Relaxed structures: CaZrO3

The amount of Ta in CaZrO3 was varied, by putting it in place of one Ca atom in cells of 40 and 20 atoms. In each cell the atoms and the lattice relaxed.

Ta substituting for Ca in CaZrO3 (Pnma), 12.5% Ta, spin-polarized, relaxed in HSE06 (doubtful: the result may have an error that comes from the set-up or the analysis):
40
Lattice="-5.7318 -0.0142 -5.5033 5.7808 0.0615 -5.5533 -0.0285 -8.0111 -5.4945" pbc="T T T"
O -1.087 -7.474 -14.851
Zr -2.832 -7.981 -13.78
Zr 2.751 -7.925 -13.816
Ta 0.437 -5.363 -13.539
O -0.324 -6.112 -11.789
Zr 0.034 -4.021 -11.146
Zr -5.734 -7.973 -10.962
Ca 3.215 -5.999 -10.955
Ca -2.562 -6.005 -10.944
O 0.232 -1.937 -10.564
O -3.87 -7.756 -10.105
O 1.737 -7.561 -9.992
O 1.769 -4.428 -10.002
O -4.104 -4.621 -9.818
O -1.18 -7.583 -9.379
O -1.156 -4.525 -9.377
O 4.733 -4.446 -9.214
O -2.55 -1.996 -8.91
O 3.104 -1.972 -8.85
Ca 0.298 -6.071 -8.351
Zr 2.847 -3.959 -8.276
Zr -2.787 -3.945 -8.292
Ca -0.226 -1.987 -8.296
O 2.634 -5.977 -7.715
O -3.3 -5.973 -7.603
O -4.575 -3.481 -7.291
O 1.133 -3.581 -7.177
O 1.243 -0.596 -7.156
O -1.659 -0.561 -6.668
O 4.066 -0.294 -6.685
O 3.956 -3.534 -6.578
O -1.752 -3.606 -6.526
O -0.265 -5.986 -6.115
Ca -3.2 -1.965 -5.572
Ca 2.654 -1.858 -5.649
Zr 0.013 -4.017 -5.513
Zr 0.002 -0.07 -5.54
O 0.255 -2.034 -4.895
Ca -0.351 -1.86 -2.655
O 1.161 -0.359 -1.743

Ta substituting for Ca in CaZrO3 (Pnma), 12.5% Ta, spin-polarized, relaxed in PBEsol (doubtful: the result may have an error that comes from the set-up or the analysis):
40
Lattice="-5.6893 0.0093 -5.4773 5.7509 0.0652 -5.541 -0.0083 -7.9504 -5.4554" pbc="T T T"
O -0.927 -7.265 -14.662
Zr 2.721 -7.827 -13.751
Zr -2.767 -7.885 -13.699
Ta 0.444 -5.387 -13.549
O -0.296 -6.066 -11.776
Zr 0.04 -3.974 -11.102
Zr -5.663 -7.862 -10.869
Ca -2.497 -5.945 -10.896
Ca 3.225 -5.922 -10.921
O 0.231 -1.896 -10.523
O -3.756 -7.709 -10.108
O 1.801 -7.487 -9.955
O 1.769 -4.388 -9.976
O -4.074 -4.646 -9.79
O -1.128 -7.499 -9.309
O -1.132 -4.471 -9.337
O 4.729 -4.425 -9.174
O -2.515 -1.943 -8.888
O 3.101 -1.94 -8.826
Ca 0.323 -6.002 -8.296
Zr -2.788 -3.901 -8.262
Ca -0.228 -1.983 -8.257
Zr 2.845 -3.912 -8.248
O 2.631 -5.917 -7.66
O -3.289 -5.894 -7.525
O -4.601 -3.477 -7.293
O 1.122 -3.545 -7.16
O 1.241 -0.625 -7.118
O -1.63 -0.568 -6.634
O 4.039 -0.257 -6.627
O -1.75 -3.557 -6.49
O 3.933 -3.497 -6.541
O -0.268 -5.933 -6.099
Ca 2.652 -1.822 -5.633
Zr 0.022 -3.968 -5.49
Ca -3.178 -1.924 -5.54
Zr 0.02 -0.062 -5.5
O 0.284 -2.014 -4.831
Ca -0.368 -1.809 -2.619
O 1.165 -0.345 -1.739

Ta substituting for Ca in CaZrO3 (Pnma), 12.5% Ta, spin-polarized, relaxed in r2SCAN (doubtful: the result may have an error that comes from the set-up or the analysis):
40
Lattice="-5.7322 -0.012 -5.5041 5.7893 0.071 -5.5627 -0.0295 -8.0095 -5.4911" pbc="T T T"
O -1.04 -7.42 -14.813
Zr -2.825 -7.971 -13.777
Zr 2.723 -7.891 -13.82
Ta 0.442 -5.391 -13.566
O -0.326 -6.12 -11.819
Zr 0.038 -4.016 -11.158
Zr -5.736 -7.962 -10.953
Ca 3.235 -5.985 -10.957
Ca -2.548 -6.005 -10.949
O 0.236 -1.929 -10.575
O -3.847 -7.763 -10.136
O 1.756 -7.545 -10.002
O 1.779 -4.422 -10.021
O -4.097 -4.645 -9.829
O -1.178 -7.565 -9.371
O -1.145 -4.524 -9.382
O 4.751 -4.451 -9.214
O -2.536 -1.983 -8.93
O 3.108 -1.96 -8.863
Ca 0.308 -6.065 -8.348
Zr -2.785 -3.935 -8.3
Zr 2.852 -3.946 -8.284
Ca -0.226 -1.987 -8.302
O 2.634 -5.967 -7.708
O -3.304 -5.949 -7.575
O -4.594 -3.489 -7.316
O 1.131 -3.569 -7.186
O 1.241 -0.611 -7.157
O -1.658 -0.572 -6.666
O 4.06 -0.271 -6.675
O 3.959 -3.517 -6.579
O -1.755 -3.59 -6.524
O -0.27 -5.981 -6.124
Ca 2.655 -1.845 -5.66
Ca -3.207 -1.962 -5.572
Zr 0.019 -4.009 -5.514
Zr 0.004 -0.071 -5.529
O 0.268 -2.033 -4.87
Ca -0.374 -1.847 -2.641
O 1.158 -0.356 -1.755

Ta substituting for Ca in CaZrO3 (Pnma), 12.5% Ta, spin-polarized, relaxed in HISS (doubtful: the result may have an error that comes from the set-up or the analysis):
40
Lattice="-5.723 0.001 -5.4912 5.7682 0.0561 -5.5373 -0.016 -7.9859 -5.4733" pbc="T T T"
O -1.059 -7.426 -14.789
Zr 2.787 -7.91 -13.773
Zr -2.808 -7.941 -13.738
Ta 0.418 -5.348 -13.507
O -0.322 -6.087 -11.725
Zr 0.029 -4.002 -11.121
Zr -5.707 -7.929 -10.925
Ca -2.558 -5.974 -10.908
Ca 3.213 -5.974 -10.928
O 0.23 -1.922 -10.535
O -3.854 -7.714 -10.056
O 1.751 -7.54 -9.954
O 1.757 -4.417 -9.971
O -4.101 -4.587 -9.791
O -1.16 -4.507 -9.357
O -1.157 -7.564 -9.335
O 4.708 -4.426 -9.207
O -2.542 -1.978 -8.884
O 3.105 -1.963 -8.828
Ca 0.314 -6.037 -8.332
Zr -2.785 -3.926 -8.27
Zr 2.844 -3.947 -8.256
Ca -0.221 -1.972 -8.273
O 2.642 -5.957 -7.689
O -3.3 -5.955 -7.596
O -4.557 -3.458 -7.264
O 1.13 -3.567 -7.163
O 1.245 -0.579 -7.138
O 4.06 -0.296 -6.654
O 3.947 -3.525 -6.56
O -1.654 -0.551 -6.647
O -1.748 -3.593 -6.512
O -0.256 -5.967 -6.098
Ca -3.198 -1.952 -5.567
Ca 2.644 -1.857 -5.629
Zr 0.012 -4 -5.497
Zr 0.007 -0.062 -5.532
O 0.263 -2.024 -4.885
Ca -0.333 -1.858 -2.648
O 1.171 -0.359 -1.726

Ta substituting for Ca in CaZrO3 (Pnma), 25% Ta, spin-polarized, relaxed in HSE06 (doubtful: the result may have an error that comes from the set-up or the analysis):
20
Lattice="-0.0189 0 5.5465 5.799 0 -0.0196 0 7.786 0" pbc="T T T"
Ca 3.14 1.947 -0.002
O 0.206 5.84 0.527
O 1.711 0.514 1.199
O 1.711 3.379 1.199
O 4.794 0.449 1.904
O 4.794 3.444 1.904
Ta 0.425 1.947 2.183
O 3.2 5.84 2.24
Ca 5.621 5.84 2.683
Zr 2.91 3.898 2.884
Zr 2.91 7.781 2.884
O 2.415 1.947 3.335
O 1.232 4.411 3.945
O 1.232 7.268 3.945
O 5.542 1.947 4.209
O 3.881 4.148 4.681
O 3.881 7.532 4.681
Zr 5.759 0.175 5.432
Zr 5.759 3.718 5.432
Ca 2.462 5.84 5.532

Ta substituting for Ca in CaZrO3 (Pnma), 25% Ta, spin-polarized, relaxed in PBEsol (doubtful):
20
Lattice="0.0159 0 5.5293 5.7625 0 0.0168 0 7.7717 0" pbc="T T T"
O 0.196 5.829 0.548
O 1.7 0.53 1.184
O 1.7 3.356 1.184
O 4.846 0.445 1.992
O 4.846 3.441 1.992
Ta 0.453 1.943 2.229
O 3.218 5.829 2.208
Ca 5.569 5.829 2.743
Zr 2.899 3.899 2.862
Zr 2.899 7.759 2.862
O 2.394 1.943 3.321
O 1.242 4.418 3.939
O 1.242 7.24 3.939
O 5.554 1.943 4.238
O 3.886 4.156 4.685
O 3.886 7.501 4.685
Zr 5.737 0.157 5.468
Ca 3.105 1.943 5.474
Zr 5.737 3.729 5.468
Ca 2.472 5.829 5.517

Ta substituting for Ca in CaZrO3 (Pnma), 25% Ta, spin-polarized, relaxed in r2SCAN (doubtful: the result may have an error that comes from the set-up or the analysis):
20
Lattice="-0.0155 0 5.5497 5.8119 0 -0.016 0 7.8001 0" pbc="T T T"
O 0.207 5.85 0.537
O 1.721 0.52 1.19
O 1.721 3.381 1.19
O 4.821 0.452 1.924
O 4.821 3.448 1.924
Ta 0.429 1.95 2.192
O 3.219 5.85 2.228
Ca 5.619 5.85 2.698
Zr 2.916 3.908 2.882
Zr 2.916 7.793 2.882
O 2.413 1.95 3.344
O 1.231 4.426 3.939
O 1.231 7.274 3.939
O 5.554 1.95 4.21
O 3.888 4.163 4.693
O 3.888 7.537 4.693
Zr 5.773 0.168 5.44
Zr 5.773 3.732 5.44
Ca 3.137 1.95 5.54
Ca 2.466 5.85 5.537

Ta substituting for Ca in CaZrO3 (Pnma), 25% Ta, spin-polarized, relaxed in HISS (doubtful: the result may have an error that comes from the set-up or the analysis):
20
Lattice="-0.0146 0 5.5324 5.7896 0 -0.015 0 7.765 0" pbc="T T T"
Ca 3.14 1.941 0.001
O 0.203 5.824 0.522
O 1.713 0.507 1.202
O 1.713 3.376 1.202
O 4.777 0.443 1.896
O 4.777 3.44 1.896
Ta 0.423 1.941 2.176
O 3.195 5.824 2.239
Ca 5.621 5.824 2.686
Zr 2.916 3.888 2.879
Zr 2.916 7.76 2.879
O 2.409 1.941 3.326
O 1.233 4.394 3.936
O 1.233 7.253 3.936
O 5.515 1.941 4.208
O 3.882 4.139 4.668
O 3.882 7.508 4.668
Zr 5.756 0.174 5.424
Zr 5.756 3.708 5.424
Ca 2.464 5.824 5.522
